Relaxed structures: ZnHg3P8

Biaxial strain was applied to ZnHg3P8 in the (100) plane. Positive strain is tensile. Indices refer to the conventional cell of the ordered crystal (C2/m). The atoms and the rest of the lattice relaxed, so that the only stress is the imposed one.

ZnHg3P8 (C2/m), relaxed in r2SCAN+D3(BJ):
{"group": "C2/m", "cell": {"a": 9.523, "b": 6.573, "c": 7.827, "beta": 101.63}, "sites": [["Hg", "2b", 0, 0.5, 0], ["Hg", "4h", 0, 0.2513, 0.5], ["P", "4i", 0.1784, 0, 0.2546], ["P", "4i", 0.1832, 0.5, 0.2734], ["P", "8j", 0.1769, 0.2474, 0.781], ["Zn", "2a", 0, 0, 0]]}

ZnHg3P8 (C2/m), relaxed in rVV10:
{"group": "C2/m", "cell": {"a": 10.059, "b": 6.646, "c": 8.154, "beta": 105.53}, "sites": [["Hg", "2b", 0, 0.5, 0], ["Hg", "4h", 0, 0.2539, 0.5], ["P", "4i", 0.1788, 0, 0.2598], ["P", "4i", 0.1876, 0.5, 0.278], ["P", "8j", 0.1856, 0.2492, 0.7842], ["Zn", "2a", 0, 0, 0]]}

ZnHg3P8 (C2/m), -0.75% biaxial strain in the (100) plane, relaxed in r2SCAN+D3(BJ):
{"group": "C2/m", "cell": {"a": 9.556, "b": 6.524, "c": 7.765, "beta": 101.33}, "sites": [["Hg", "2b", 0, 0.5, 0], ["Hg", "4h", 0, 0.251, 0.5], ["P", "4i", 0.1785, 0, 0.255], ["P", "4i", 0.1832, 0.5, 0.2738], ["P", "8j", 0.1769, 0.2474, 0.7814], ["Zn", "2a", 0, 0, 0]]}

ZnHg3P8 (C2/m), -0.75% biaxial strain in the (100) plane, relaxed in rVV10:
{"group": "C2/m", "cell": {"a": 10.119, "b": 6.596, "c": 8.093, "beta": 105.54}, "sites": [["Hg", "2b", 0, 0.5, 0], ["Hg", "4h", 0, 0.2537, 0.5], ["P", "4i", 0.1794, 0, 0.2606], ["P", "4i", 0.1884, 0.5, 0.2788], ["P", "8j", 0.1862, 0.2492, 0.7855], ["Zn", "2a", 0, 0, 0]]}

ZnHg3P8 (C2/m), +1.5% biaxial strain in the (100) plane, other dimensions held, relaxed in r2SCAN+D3(BJ):
{"group": "C2/m", "cell": {"a": 9.521, "b": 6.672, "c": 7.941, "beta": 101.75}, "sites": [["Hg", "2b", 0, 0.5, 0], ["Hg", "4h", 0, 0.2517, 0.5], ["P", "4i", 0.1782, 0, 0.2534], ["P", "4i", 0.1831, 0.5, 0.2717], ["P", "8j", 0.1768, 0.2476, 0.7791], ["Zn", "2a", 0, 0, 0]]}

ZnHg3P8 (C2/m), +1.5% biaxial strain in the (100) plane, other dimensions held, relaxed in rVV10:
{"group": "C2/m", "cell": {"a": 10.07, "b": 6.745, "c": 8.277, "beta": 105.76}, "sites": [["Hg", "2b", 0, 0.5, 0], ["Hg", "4h", 0, 0.2546, 0.5], ["P", "4i", 0.1785, 0, 0.2581], ["P", "4i", 0.1874, 0.5, 0.276], ["P", "8j", 0.1852, 0.2494, 0.7824], ["Zn", "2a", 0, 0, 0]]}
